Relaxed structures: BaCaBiBr

In BaCaBiBr, a fraction x of the Ca atoms was replaced by Sr. Every composition used one cell of 8 atoms with 2 of these sites, and the atoms and the lattice relaxed.

BaCaBiBr (R-3m), relaxed in rev-vdW-DF2 (CP2K):
{"group": "R-3m", "cell": {"a": 5.333, "c": 39.57}, "sites": [["Ba", "6c", 0, 0, 0.1082], ["Bi", "6c", 0, 0, 0.3874], ["Br", "6c", 0, 0, 0.1951], ["Ca", "6c", 0, 0, 0.304]]}

Ba2SrCaBi2Br2 (R3m), relaxed in PBEsol (our DFT code):
{"group": "R3m", "cell": {"a": 5.343, "c": 38.288}, "sites": [["Ba", "3a", 0, 0, 0.1097], ["Ba", "3a", 0, 0, 0.8898], ["Bi", "3a", 0, 0, 0.39], ["Bi", "3a", 0, 0, 0.6101], ["Br", "3a", 0, 0, 0.1963], ["Br", "3a", 0, 0, 0.8035], ["Ca", "3a", 0, 0, 0.6984], ["Sr", "3a", 0, 0, 0.3023]]}

Ba2SrCaBi2Br2 (R3m), relaxed in r2SCAN+D4 (our DFT code):
{"group": "R3m", "cell": {"a": 5.382, "c": 38.973}, "sites": [["Ba", "3a", 0, 0, 0.1092], ["Ba", "3a", 0, 0, 0.8903], ["Bi", "3a", 0, 0, 0.3893], ["Bi", "3a", 0, 0, 0.6109], ["Br", "3a", 0, 0, 0.1958], ["Br", "3a", 0, 0, 0.8041], ["Ca", "3a", 0, 0, 0.698], ["Sr", "3a", 0, 0, 0.3025]]}

Ba2SrCaBi2Br2 (R3m), relaxed in rev-vdW-DF2 (CP2K):
{"group": "R3m", "cell": {"a": 5.428, "c": 39.484}, "sites": [["Ba", "3a", 0, 0, 0.1097], ["Ba", "3a", 0, 0, 0.8908], ["Bi", "3a", 0, 0, 0.3895], ["Bi", "3a", 0, 0, 0.6105], ["Br", "3a", 0, 0, 0.1957], ["Br", "3a", 0, 0, 0.8045], ["Ca", "3a", 0, 0, 0.3024], ["Sr", "3a", 0, 0, 0.697]]}

BaSrBiBr (R-3m), relaxed in PBEsol (our DFT code):
{"group": "R-3m", "cell": {"a": 5.431, "c": 38.143}, "sites": [["Ba", "6c", 0, 0, 0.111], ["Bi", "6c", 0, 0, 0.3917], ["Br", "6c", 0, 0, 0.1971], ["Sr", "6c", 0, 0, 0.3006]]}

BaSrBiBr (R-3m), relaxed in r2SCAN+D4 (our DFT code):
{"group": "R-3m", "cell": {"a": 5.475, "c": 38.827}, "sites": [["Ba", "6c", 0, 0, 0.1105], ["Bi", "6c", 0, 0, 0.3909], ["Br", "6c", 0, 0, 0.1965], ["Sr", "6c", 0, 0, 0.3009]]}

BaSrBiBr (R-3m), relaxed in rev-vdW-DF2 (CP2K):
{"group": "R-3m", "cell": {"a": 5.518, "c": 39.34}, "sites": [["Ba", "6c", 0, 0, 0.1105], ["Bi", "6c", 0, 0, 0.3912], ["Br", "6c", 0, 0, 0.1963], ["Sr", "6c", 0, 0, 0.3014]]}
